Relaxed structures: Cs2TeCl4Br2

In Cs2TeCl4Br2, every Te atom was replaced by S or Se. Each began in the structure of Cs2TeCl4Br2, and the atoms and the lattice relaxed within its symmetry.

Cs2TeCl4Br2 (I4/mmm), relaxed in MS2 (GPAW):
{"group": "I4/mmm", "cell": {"a": 7.643, "c": 10.561}, "sites": [["Br", "4e", 0, 0, 0.2562], ["Cl", "8h", 0.2357, 0.2357, 0], ["Cs", "4d", 0, 0.5, 0.25], ["Te", "2a", 0, 0, 0]]}

Cs2TeCl4Br2 (I4/mmm), relaxed in HISS (our DFT code):
{"group": "I4/mmm", "cell": {"a": 7.692, "c": 10.665}, "sites": [["Br", "4e", 0, 0, 0.2522], ["Cl", "8h", 0.2325, 0.2325, 0], ["Cs", "4d", 0, 0.5, 0.25], ["Te", "2a", 0, 0, 0]]}

Cs2TeCl4Br2 (I4/mmm), relaxed in WC (SIESTA):
{"group": "I4/mmm", "cell": {"a": 7.527, "c": 10.385}, "sites": [["Br", "4e", 0, 0, 0.2626], ["Cl", "8h", 0.2422, 0.2422, 0], ["Cs", "4d", 0, 0.5, 0.25], ["Te", "2a", 0, 0, 0]]}

Cs2SCl4Br2 (I4/mmm), relaxed in WC (SIESTA):
{"group": "I4/mmm", "cell": {"a": 7.373, "c": 9.93}, "sites": [["Br", "4e", 0, 0, 0.2527], ["Cl", "8h", 0.2247, 0.2247, 0], ["Cs", "4d", 0, 0.5, 0.25], ["S", "2a", 0, 0, 0]]}

Cs2SeCl4Br2 (I4/mmm), relaxed in PBEsol (our DFT code):
{"group": "I4/mmm", "cell": {"a": 7.454, "c": 10.146}, "sites": [["Br", "4e", 0, 0, 0.2533], ["Cl", "8h", 0.2288, 0.2288, 0], ["Cs", "4d", 0, 0.5, 0.25], ["Se", "2a", 0, 0, 0]]}

Cs2SeCl4Br2 (I4/mmm), relaxed in MS2 (GPAW):
{"group": "I4/mmm", "cell": {"a": 7.562, "c": 10.276}, "sites": [["Br", "4e", 0, 0, 0.2509], ["Cl", "8h", 0.2262, 0.2262, 0], ["Cs", "4d", 0, 0.5, 0.25], ["Se", "2a", 0, 0, 0]]}

Cs2SeCl4Br2 (I4/mmm), relaxed in HISS (our DFT code):
{"group": "I4/mmm", "cell": {"a": 7.584, "c": 10.379}, "sites": [["Br", "4e", 0, 0, 0.2458], ["Cl", "8h", 0.2228, 0.2228, 0], ["Cs", "4d", 0, 0.5, 0.25], ["Se", "2a", 0, 0, 0]]}

Cs2SeCl4Br2 (I4/mmm), relaxed in HSE06 (our DFT code):
{"group": "I4/mmm", "cell": {"a": 7.668, "c": 10.51}, "sites": [["Br", "4e", 0, 0, 0.2445], ["Cl", "8h", 0.2219, 0.2219, 0], ["Cs", "4d", 0, 0.5, 0.25], ["Se", "2a", 0, 0, 0]]}

Cs2SeCl4Br2 (I4/mmm), relaxed in WC (SIESTA):
{"group": "I4/mmm", "cell": {"a": 7.435, "c": 10.095}, "sites": [["Br", "4e", 0, 0, 0.2583], ["Cl", "8h", 0.2335, 0.2335, 0], ["Cs", "4d", 0, 0.5, 0.25], ["Se", "2a", 0, 0, 0]]}
